Relaxed structures: Hf2S3Se

In Hf2S3Se, one S atom in 12 (site 1 of 3) was replaced by P or Sb. All runs used one cell of 24 atoms, in which the atoms and the lattice relaxed.

Hf2S3Se (P3m1), relaxed in PBE+D3(BJ) (GPAW):
{"group": "P3m1", "cell": {"a": 3.64, "c": 11.682}, "sites": [["Hf", "1b", "1/3", "2/3", 0.0087], ["Hf", "1b", "1/3", "2/3", 0.4976], ["S", "1a", 0, 0, 0.13], ["S", "1a", 0, 0, 0.6211], ["S", "1c", "2/3", "1/3", 0.3742], ["Se", "1c", "2/3", "1/3", 0.8682]]}

P substituting for S (site 1 of 3) in Hf2S3Se (P3m1), 1 in 12, spin-polarized, relaxed in PBE+D3(BJ) (GPAW):
{"group": "P3m1", "cell": {"a": 7.269, "c": 11.53}, "sites": [["Hf", "1c", "2/3", "1/3", 0.0049], ["Hf", "1c", "2/3", "1/3", 0.4993], ["Hf", "3d", 0.165, 0.33, 0.4996], ["Hf", "3d", 0.1667, 0.3334, 0.0077], ["P", "1a", 0, 0, 0.6311], ["S", "1a", 0, 0, 0.1306], ["S", "1b", "1/3", "2/3", 0.3745], ["S", "3d", 0.3346, 0.1673, 0.373], ["S", "3d", 0.5007, 0.0015, 0.6244], ["S", "3d", 0.501, 0.002, 0.1296], ["Se", "1b", "1/3", "2/3", 0.8655], ["Se", "3d", 0.3305, 0.1653, 0.8637]]}

Sb substituting for S (site 1 of 3) in Hf2S3Se (P3m1), 1 in 12, spin-polarized, relaxed in PBE+D3(BJ) (GPAW):
{"group": "P3m1", "cell": {"a": 7.27, "c": 11.837}, "sites": [["Hf", "1c", "2/3", "1/3", 0.0116], ["Hf", "1c", "2/3", "1/3", 0.497], ["Hf", "3d", 0.1667, 0.3335, 0.0106], ["Hf", "3d", 0.1688, 0.3375, 0.4885], ["S", "1a", 0, 0, 0.1298], ["S", "1b", "1/3", "2/3", 0.3673], ["S", "3d", 0.0012, 0.5006, 0.6163], ["S", "3d", 0.3351, 0.1676, 0.3711], ["S", "3d", 0.5001, 0.0001, 0.1307], ["Sb", "1a", 0, 0, 0.658], ["Se", "1b", "1/3", "2/3", 0.8709], ["Se", "3d", 0.3336, 0.1668, 0.8713]]}
